Relaxed structures: Cd4HfSnO8

One point defect at a time was put into Cd4HfSnO8: O vacancy (next to 4 Cd and 1 Sn); Cd vacancy (site 2 of 2); Cd interstitial. The perfect cell has 28 atoms. Its lattice was held, and the atoms relaxed.

Cd4HfSnO8 (P2/m), relaxed in r2SCAN:
{"group": "P2/m", "cell": {"a": 5.56, "b": 3.206, "c": 10.064, "beta": 90.97}, "sites": [["Cd", "2n", 0.054, 0.5, 0.325], ["Cd", "2n", 0.4455, 0.5, 0.8189], ["Hf", "1a", 0, 0, 0], ["O", "2m", 0.1436, 0, 0.8088], ["O", "2m", 0.357, 0, 0.3107], ["O", "2n", 0.2314, 0.5, 0.0454], ["O", "2n", 0.267, 0.5, 0.5409], ["Sn", "1g", 0.5, 0, 0.5]]}

Cd4HfSnO8 (P2/m), relaxed in PBEsol:
{"group": "P2/m", "cell": {"a": 5.528, "b": 3.2, "c": 10.076, "beta": 91.08}, "sites": [["Cd", "2n", 0.0532, 0.5, 0.3249], ["Cd", "2n", 0.4461, 0.5, 0.8192], ["Hf", "1a", 0, 0, 0], ["O", "2m", 0.1441, 0, 0.809], ["O", "2m", 0.3565, 0, 0.3097], ["O", "2n", 0.2319, 0.5, 0.0453], ["O", "2n", 0.2641, 0.5, 0.5397], ["Sn", "1g", 0.5, 0, 0.5]]}

A neutral O vacancy (next to 4 Cd and 1 Sn) in Cd4HfSnO8 (P2/m), 28-atom cell, relaxed in r2SCAN:
27
Lattice="-5.5599 3.2061 0.0471 5.5599 3.2061 -0.0471 0.0846 3.2061 -10.064" pbc="T T T"
Hf 5.636 6.412 -10.109
O 1.377 4.8 -9.647
O 1.377 8.024 -9.647
O -0.733 3.206 -8.153
Cd -2.412 4.823 -8.185
Cd 3.148 4.795 -8.232
O -0.723 6.412 -8.162
O 2.03 6.412 -6.973
Cd 0.372 4.792 -6.777
O -3.476 6.412 -6.818
Cd 0.372 8.032 -6.777
O 4.143 4.855 -5.48
O -1.417 4.763 -5.433
Sn 2.81 6.412 -5.068
Sn 2.868 3.206 -4.928
O -4.041 4.781 -4.56
O 1.519 4.837 -4.607
Cd -0.308 1.579 -3.293
Cd -0.308 4.833 -3.293
O -1.973 3.206 -3.093
O 0.854 3.206 -1.964
O 0.751 6.412 -1.967
Cd 2.473 4.81 -1.862
Cd -3.086 4.808 -1.815
O -1.277 1.606 -0.495
O -1.277 4.807 -0.495
Hf 0.002 3.206 -0.01

A neutral O vacancy (next to 4 Cd and 1 Sn) in Cd4HfSnO8 (P2/m), 28-atom cell, relaxed in PBEsol:
27
Lattice="-5.5281 3.1997 0.0527 5.5281 3.1997 -0.0527 0.0941 3.1997 -10.0753" pbc="T T T"
Hf 5.616 6.399 -10.126
O 1.384 4.791 -9.663
O 1.384 8.008 -9.663
Cd 3.133 4.786 -8.253
O -0.725 3.2 -8.163
Cd -2.395 4.814 -8.2
O -0.711 6.399 -8.171
O 2.026 6.399 -6.99
Cd 0.369 4.784 -6.786
O -3.453 6.399 -6.837
Cd 0.369 8.015 -6.786
O 4.143 4.838 -5.465
O -1.385 4.761 -5.412
Sn 2.8 6.399 -5.074
Sn 2.849 3.2 -4.943
O -4.026 4.776 -4.569
O 1.502 4.824 -4.621
Cd -0.302 1.573 -3.289
Cd -0.302 4.827 -3.289
O -1.959 3.2 -3.082
O 0.858 3.2 -1.967
O 0.744 6.399 -1.971
Cd 2.468 4.794 -1.87
Cd -3.06 4.805 -1.818
O -1.27 1.604 -0.492
O -1.27 4.796 -0.492
Hf 0.002 3.2 -0.011

A neutral Cd vacancy (site 2 of 2) in Cd4HfSnO8 (P2/m), 28-atom cell, relaxed in r2SCAN:
27
Lattice="-5.5599 3.2061 0.0471 5.5599 3.2061 -0.0471 0.0846 3.2061 -10.064" pbc="T T T"
Hf -5.457 6.4 -9.967
Hf 0.103 6.424 -10.014
O 1.444 4.809 -9.695
O 1.358 8.015 -9.658
Cd -2.386 4.809 -8.34
Cd 3.193 4.809 -8.31
O -0.673 3.19 -8.1
O -0.673 6.429 -8.1
O -3.467 6.391 -6.971
O 2.093 6.433 -7.018
Cd 0.404 4.809 -6.812
Cd 0.398 8.015 -6.7
O 4.14 4.809 -5.481
O -1.361 4.809 -5.445
Sn -2.685 3.213 -5.069
Sn -2.685 6.405 -5.069
O 1.572 4.809 -4.737
O -3.943 4.809 -4.6
Cd -0.095 4.809 -3.296
O 3.602 3.132 -3.187
O -1.958 3.28 -3.14
Cd -0.807 1.603 -2.678
O 0.578 3.036 -2.023
O 0.578 6.582 -2.023
Cd -3.103 4.809 -1.837
O -1.27 4.809 -0.446
O -1.249 1.603 -0.309

A neutral Cd vacancy (site 2 of 2) in Cd4HfSnO8 (P2/m), 28-atom cell, relaxed in PBEsol:
27
Lattice="-5.5281 3.1997 0.0527 5.5281 3.1997 -0.0527 0.0941 3.1997 -10.0753" pbc="T T T"
Hf -5.409 6.386 -9.981
Hf 0.119 6.413 -10.033
O 1.457 4.8 -9.72
O 1.368 7.999 -9.668
Cd -2.361 4.8 -8.342
Cd 3.184 4.8 -8.333
O -0.659 3.181 -8.11
O -0.659 6.418 -8.11
O -3.438 6.382 -6.989
O 2.09 6.417 -7.041
Cd 0.408 4.8 -6.821
Cd 0.398 7.999 -6.711
O 4.143 4.8 -5.463
O -1.331 4.8 -5.445
Sn -2.665 3.209 -5.07
Sn -2.665 6.39 -5.07
O 1.552 4.8 -4.751
O -3.942 4.8 -4.624
Cd -0.091 4.8 -3.288
O 3.575 3.11 -3.181
O -1.953 3.289 -3.128
Cd -0.815 1.6 -2.672
O 0.581 3.033 -2.022
O 0.581 6.566 -2.022
Cd -3.089 4.8 -1.835
O -1.261 4.8 -0.448
O -1.246 1.6 -0.299

A neutral Cd interstitial in Cd4HfSnO8 (P2/m), 28-atom cell, relaxed in r2SCAN:
{"group": "C2/m", "cell": {"a": 11.12, "b": 6.412, "c": 11.416, "beta": 118.18}, "sites": [["Cd", "2c", 0, 0, 0.5], ["Cd", "8j", 0.0828, 0.2564, 0.7125], ["Cd", "8j", 0.1106, 0.2489, 0.1792], ["Hf", "4i", 0.2338, 0.5, 0.5019], ["O", "4i", 0.0716, 0.5, 0.3162], ["O", "4i", 0.0768, 0, 0.3172], ["O", "4i", 0.2455, 0.5, 0.8218], ["O", "4i", 0.2463, 0, 0.8193], ["O", "8j", 0.1125, 0.2504, 0.9438], ["O", "8j", 0.1796, 0.2448, 0.5691], ["Sn", "4i", 0.2493, 0, 0.998]]}

A neutral Cd interstitial in Cd4HfSnO8 (P2/m), 28-atom cell, relaxed in PBEsol:
{"group": "C2/m", "cell": {"a": 11.057, "b": 6.399, "c": 11.401, "beta": 117.92}, "sites": [["Cd", "2c", 0, 0, 0.5], ["Cd", "8j", 0.0824, 0.2565, 0.7126], ["Cd", "8j", 0.1105, 0.2488, 0.1787], ["Hf", "4i", 0.2331, 0.5, 0.5018], ["O", "4i", 0.0722, 0.5, 0.3158], ["O", "4i", 0.0767, 0, 0.3183], ["O", "4i", 0.2448, 0.5, 0.8203], ["O", "4i", 0.2452, 0, 0.8176], ["O", "8j", 0.1115, 0.2504, 0.9454], ["O", "8j", 0.1781, 0.2438, 0.5679], ["Sn", "4i", 0.2493, 0, 0.9979]]}
